Crystal record: Au4Ga3 (I4/mmm)

Au4Ga3 was built from Au4Al3 (I4/mmm) by replacing Al by Ga.

Method
r2SCAN: meta-GGA DFT, gave the structure
PBEsol: plane-wave DFT, relaxed for itself
PET-OMat-S: machine-learned potential, relaxed for itself

Computing times, on virtual CPUs of a shared Intel Xeon server
Method | k-points | One run
r2SCAN | 12×12×12 | 4 min on 2 CPUs
PBEsol | 12×12×12 | 5.1 min on 1 CPU
HSE06 | 10×10×10 | 2 min on 16 CPUs
PET-OMat-S | n/a | under 1 s on 1 CPU
One run is the wall time to compute the 7-atom cell from scratch, at fixed geometry with those k-points, plus any analysis of its bands, orbitals and charges, which differs between methods.

A machine-learned potential finds that this structure, once disturbed, distorts and gains at least 7 meV per atom. The density of states is a broadened average over interpolated bands, and can be 20% or more from the value at the Fermi level itself.

Structure
The crystal is tetragonal, I4/mmm (No. 139), with a = 3.607 Å, c = 18.676 Å. Its sites are Ga 2a (0, 0, 0), 4e (0, 0, 0.2921); Au 4e (0, 0, 0.1543), 4e (0, 0, 0.4279).

Properties
Method | Formation energy (eV/atom) | Volume per atom (Å³) | Density of states at E_F (states/eV per atom) | Highest phonon at Γ (cm⁻¹)
r2SCAN | −0.139 | 17.36 | 0.21 | 233
PBEsol | −0.184 | 16.88 | 0.22 | 228
PET-OMat-S | −0.169 | 17.99 | n/a | 212

It has no band gap in r2SCAN. It has none in HSE06 either.

Stability
At 0 K, r2SCAN finds no imaginary vibration at the zone centre, though PET-OMat-S finds it unstable against strain.